TlVS2O8 (C2/m)

TlVS2O8 was derived from KVS2O8 (C2/m) by replacing K by Tl.

The geometry is from r2SCAN (VASP, 520 eV cutoff) under symmetry constraints. Single-point runs followed with the hybrid HSE06 (VASP). Values from PBEsol (VASP) and the machine-learned potential PET-OMat-S follow a separate relaxation.

Computing times, on virtual CPUs of a shared Intel Xeon server
Method | k-points | One run
r2SCAN (VASP) | 8×8×4 | not given
PBEsol (VASP) | 8×8×4 | not given
mBEEF (VASP) | 8×8×4 | not given
HSE06 (VASP) | 4×4×2 | not given
PET-OMat-S | n/a | under 1 s on 1 CPU
PBEsol+DMFT (w2dynamics) | 8×8×4 | 16 min on 8 CPUs
One run is the wall time to compute the 12-atom cell from scratch, at fixed geometry with those k-points, plus any analysis of its bands, orbitals and charges, which differs between methods. DMFT's k-points and times are for primitive cells, which can have fewer atoms, and one run covers its bands and all the iterations of its loop.

Spin-orbit coupling is left out of the properties listed below, though the crystal holds Tl. The formation energy's elemental references include the S8 molecule. The density of states is a broadened average over interpolated bands, and can be 20% or more from the value at the Fermi level itself. The spins were started parallel, and another order may lie lower.

Band gap (eV): r2SCAN gives 0.53, HSE06 gives 2.79, PBEsol gives 0.00
Formation energy (eV/atom): r2SCAN gives −1.759, PBEsol gives −1.626
Spin moment per atom (μB): r2SCAN gives 0.17, HSE06 gives 0.17, PBEsol gives 0.17
Volume per atom (Å³): r2SCAN gives 14.46, PBEsol gives 14.42, PET-OMat-S gives 15.47
Bulk modulus (GPa): PET-OMat-S gives 34
Density of states within 0.4 eV of E_F (states/eV per atom): PBEsol gives 0.28

In r2SCAN the valence edge is mainly V d and O p; the conduction edge is mainly V d. Dynamical mean-field theory (PBEsol+DMFT in w2dynamics; U = 5.8 eV and J = 0.64 eV on V d; a static U of 8 eV on O p and 3 eV on S p) describes the paramagnet at 600 K. Such results depend on U and J, and a gap is typically 0.6 eV off. The paramagnet is an insulator, whose states are 87% V d just below the gap and 92% just above. It has a gap of about 1.6 eV and unscreened d moments of up to 2.0 μB.

At 0 K, PET-OMat-S finds no imaginary vibration in a supercell of 48 atoms.

The crystal is monoclinic (C2/m). Its primitive cell in fractional coordinates:
a, b, c = 4.869, 4.869, 8.164 Å; α, β, γ = 94.03°, 94.03°, 64.08°
O 0.2409 0.2409 0.5613
O 0.7591 0.7591 0.4387
O 0.3185 0.3185 0.8569
O 0.6815 0.6815 0.1431
O 0.7546 0.2906 0.3273
O 0.2454 0.7094 0.6727
O 0.7094 0.2454 0.6727
O 0.2906 0.7546 0.3273
S 0.3722 0.3722 0.6931
S 0.6278 0.6278 0.3069
Tl 0 0 0
V 0 0 0.5